Relaxed structures: BN

Biaxial strain was applied to BN in the (0001) plane. Positive strain is tensile. The atoms and the rest of the lattice relaxed, so that the only stress is the imposed one.

BN (P-6m2), relaxed in optB88-vdW (VASP):
{"group": "P-6m2", "cell": {"a": 2.51, "c": 6.54}, "sites": [["B", "1a", 0, 0, 0], ["B", "1d", "1/3", "2/3", 0.5], ["N", "1c", "1/3", "2/3", 0], ["N", "1f", "2/3", "1/3", 0.5]]}

BN (P-6m2), -1.5% biaxial strain in the (0001) plane, relaxed in optB88-vdW (VASP):
{"group": "P-6m2", "cell": {"a": 2.473, "c": 6.535}, "sites": [["B", "1a", 0, 0, 0], ["B", "1d", "1/3", "2/3", 0.5], ["N", "1c", "1/3", "2/3", 0], ["N", "1f", "2/3", "1/3", 0.5]]}

BN (P-6m2), -1.5% biaxial strain in the (0001) plane, relaxed in LDA (SIESTA):
{"group": "P-6m2", "cell": {"a": 2.467, "c": 6.182}, "sites": [["B", "1a", 0, 0, 0], ["B", "1d", "1/3", "2/3", 0.5], ["N", "1c", "1/3", "2/3", 0], ["N", "1f", "2/3", "1/3", 0.5]]}

BN (P-6m2), -3% biaxial strain in the (0001) plane, relaxed in optB88-vdW (VASP):
{"group": "P-6m2", "cell": {"a": 2.435, "c": 6.527}, "sites": [["B", "1a", 0, 0, 0], ["B", "1d", "1/3", "2/3", 0.5], ["N", "1c", "1/3", "2/3", 0], ["N", "1f", "2/3", "1/3", 0.5]]}

BN (P-6m2), -3% biaxial strain in the (0001) plane, relaxed in LDA (SIESTA):
{"group": "P-6m2", "cell": {"a": 2.429, "c": 6.168}, "sites": [["B", "1a", 0, 0, 0], ["B", "1d", "1/3", "2/3", 0.5], ["N", "1c", "1/3", "2/3", 0], ["N", "1f", "2/3", "1/3", 0.5]]}

BN (P-6m2), -4.5% biaxial strain in the (0001) plane, relaxed in rev-vdW-DF2 (Quantum ESPRESSO) (doubtful):
{"group": "P-6m2", "cell": {"a": 2.399, "c": 6.501}, "sites": [["B", "1a", 0, 0, 0], ["B", "1d", "1/3", "2/3", 0.5], ["N", "1c", "1/3", "2/3", 0], ["N", "1f", "2/3", "1/3", 0.5]]}

BN (P-6m2), -4.5% biaxial strain in the (0001) plane, relaxed in optB88-vdW (VASP):
{"group": "P-6m2", "cell": {"a": 2.397, "c": 6.517}, "sites": [["B", "1a", 0, 0, 0], ["B", "1d", "1/3", "2/3", 0.5], ["N", "1c", "1/3", "2/3", 0], ["N", "1f", "2/3", "1/3", 0.5]]}

BN (P-6m2), -4.5% biaxial strain in the (0001) plane, relaxed in LDA (SIESTA):
{"group": "P-6m2", "cell": {"a": 2.392, "c": 6.148}, "sites": [["B", "1a", 0, 0, 0], ["B", "1d", "1/3", "2/3", 0.5], ["N", "1c", "1/3", "2/3", 0], ["N", "1f", "2/3", "1/3", 0.5]]}

BN (P-6m2), -4.5% biaxial strain in the (0001) plane, other dimensions held, relaxed in rev-vdW-DF2 (Quantum ESPRESSO):
{"group": "P-6m2", "cell": {"a": 2.399, "c": 6.517}, "sites": [["B", "1a", 0, 0, 0], ["B", "1d", "1/3", "2/3", 0.5], ["N", "1c", "1/3", "2/3", 0], ["N", "1f", "2/3", "1/3", 0.5]]}

BN (P-6m2), -4.5% biaxial strain in the (0001) plane, other dimensions held, relaxed in optB88-vdW (VASP):
{"group": "P-6m2", "cell": {"a": 2.397, "c": 6.54}, "sites": [["B", "1a", 0, 0, 0], ["B", "1d", "1/3", "2/3", 0.5], ["N", "1c", "1/3", "2/3", 0], ["N", "1f", "2/3", "1/3", 0.5]]}

BN (P-6m2), -4.5% biaxial strain in the (0001) plane, other dimensions held, relaxed in LDA (SIESTA):
{"group": "P-6m2", "cell": {"a": 2.392, "c": 6.191}, "sites": [["B", "1a", 0, 0, 0], ["B", "1d", "1/3", "2/3", 0.5], ["N", "1c", "1/3", "2/3", 0], ["N", "1f", "2/3", "1/3", 0.5]]}
